Tetragonal WCoCuAl from first principles

This crystal was derived from TiCoCuAl (Pmm2; itself made from TiAl by substitution) by replacing Ti by W.

How was it computed?
Structure relaxed by PBEsol in our DFT code. Relaxed separately: the machine-learned potential PET-OMat-S.

Computing times, on virtual CPUs of a shared Intel Xeon server
Method | k-points | One run
PBEsol (our DFT code) | 13×9×7 | 58 s on 1 CPU
r2SCAN (our DFT code) | 13×9×7 | 83 s on 1 CPU
HSE06 (our DFT code) | 11×7×6 | 98 s on 2 CPUs
HSE12 (our DFT code) | 11×7×6 | 1.8 min on 2 CPUs
RPA@r2SCAN (VASP) | n/a | not given
PET-OMat-S | n/a | 1 s on 1 CPU
PBEsol+DMFT (w2dynamics) | 16×16×8 | not given
One run is the wall time to compute the 4-atom cell from scratch, at fixed geometry with those k-points, plus any analysis of its bands, orbitals and charges, which differs between methods. The RPA's time for a cell covers about twenty starts of its program, on the primitive cell and several k-meshes, which count as one run. DMFT's k-points and times are for primitive cells, which can have fewer atoms, and one run covers its bands and all the iterations of its loop.

The cell's proportions changed by 76% as it relaxed. The properties listed below are for a state with no moment on Co. The plasma energy is the unscreened one, from the bands' slopes on the Fermi surface, which was sampled on a fine grid of its own, and not on the k-mesh. It is not the plasmon's energy, which is shifted by transitions between bands. Among metals that have been measured, Drude fits to optical data mostly come within 10% of such values for simple and noble metals. They are up to about 40% lower for transition metals and their compounds, and lower still for strongly correlated ones. The mean over directions is a root mean square. Spin-orbit coupling can matter with W: in tests on metals with 5d elements, it lowered the plasma energy by 5% typically and 17% at most. The resistivity is only the part that phonons cause in a perfect, ordered crystal, by the Boltzmann equation with harmonic phonons and no thermal expansion. In tests, half of 74 compounds measured 1.1 to 2 times r2SCAN's value, or 1.2 to 2.1 times PBEsol's, in part from their defects. A quarter measured more, carbides often several times as much, and a few about a third less than was computed. Spin-orbit coupling is left out, and can matter with W: in tests with Ta, W, Re, Ir and Pt, leaving it out put the resistivity 4 to 36% low. The mean over directions is the inverse of the mean conductivity, and is near a polycrystal's value.

Where are the atoms?
The crystal is tetragonal (P4mm). Its primitive cell in fractional coordinates:
a, b, c = 2.792, 2.792, 6.436 Å; α, β, γ = 90°, 90°, 90°
Al 0 0 0.4606
W 0.5 0.5 0.7611
Co 0.5 0.5 0.2533
Cu 0 0 0.0249

What is known of its stability?
At 0 K, PBEsol finds no imaginary vibration in a supercell of 200 atoms. In PBEsol it is unstable against its elements. The RPA's numerical error is about 5 meV per atom in a crystal with a clear gap and 15 in one without, or at times three times that, so it doesn't resolve smaller differences. Its formation energies count from magnetic elements whose own energies can be 0.1 to 0.2 eV per atom off. In RPA@r2SCAN (VASP), at the PBEsol geometry and so with some strain energy, this crystal's formation energy from the elements is 0.102 eV/atom.

What does the calculation predict?
Property | PBEsol | PET-OMat-S
Formation energy (eV/atom) | 0.030 | 0.035
Volume per atom (Å³) | 12.55 | 12.98
Resistivity from phonons at 300 K (mean over directions), in μΩ cm | 17.0 | n/a
Drude plasma energy (mean over directions), in eV | 4.16 | n/a

It has no band gap in PBEsol, and the states at the Fermi level are mainly Co d and W d. It has none in HSE06 or HSE12 either. Dynamical mean-field theory (PBEsol+DMFT in w2dynamics; U = 7.3 eV and J = 0.88 eV on Co d) describes the paramagnet at 600 K. Such results depend on U and J. The paramagnet is a Fermi liquid. It has a mass enhancement of 1.3 and no large unscreened d moment.